Crystal record: Hf2GeN (P63/mmc)

This crystal was modelled from Ti2GeN (P63/mmc) by replacing Ti by Hf.

Our DFT code relaxed the cell in r2SCAN, with our DFT code's soft PAW datasets, plane waves to 500 eV, Gaussian smearing of 0.1 eV. A copy was also relaxed with the hybrid HSE06 (our DFT code).

Computing times, on virtual CPUs of a shared AMD EPYC server
Method | k-points | One run
r2SCAN (our DFT code) | 14×14×3 | 43 s on 1 CPU
TM (VASP) | 14×14×3 | not given
r2SCAN+rVV10 (VASP) | 14×14×3 | not given
HSE03+SOC (our DFT code) | 11×11×3 | 2.3 min on 16 CPUs
HSE06 (our DFT code) | 11×11×3 | 34 s on 8 CPUs
One run is the wall time to compute the 8-atom cell from scratch, at fixed geometry with those k-points, plus any analysis of its bands, orbitals and charges, which differs between methods.

The resistivity is only the part that phonons cause in a perfect, ordered crystal, by the Boltzmann equation with harmonic phonons and no thermal expansion. In tests, half of 74 compounds measured 1.1 to 2 times r2SCAN's value, or 1.2 to 2.1 times PBEsol's, in part from their defects. A quarter measured more, carbides often several times as much, and a few about a third less than was computed. Spin-orbit coupling is left out, and can matter with Hf: in tests with Ta, W, Re, Ir and Pt, leaving it out put the resistivity 4 to 36% low. The mean over directions is the inverse of the mean conductivity, and is near a polycrystal's value. HSE06 tends to make a metal's bands too wide and its moments too large, so a GGA is often nearer to measurement.

The crystal is hexagonal (P63/mmc). Its primitive cell in fractional coordinates:
a, b, c = 3.241, 3.241, 13.348 Å; α, β, γ = 90°, 90°, 120°
N 0 0 0
N 0 0 0.5
Hf 0.3333 0.6667 0.5936
Hf 0.6667 0.3333 0.4064
Hf 0.6667 0.3333 0.0936
Hf 0.3333 0.6667 0.9064
Ge 0.3333 0.6667 0.25
Ge 0.6667 0.3333 0.75

Property | Method and value
Formation energy (eV/atom) | r2SCAN gives −1.184, HSE06 gives −1.134
Volume per atom (Å³) | r2SCAN gives 15.18, HSE06 gives 15.18
Resistivity from phonons at 300 K (mean over directions), in μΩ cm | r2SCAN gives 19.1
Bulk modulus (GPa) | HSE06 gives 182

It has no band gap in r2SCAN, and the states at the Fermi level are mainly Hf d. It has none in HSE03+SOC or HSE06 either.

At 0 K, r2SCAN finds no imaginary vibration in a supercell of 400 atoms.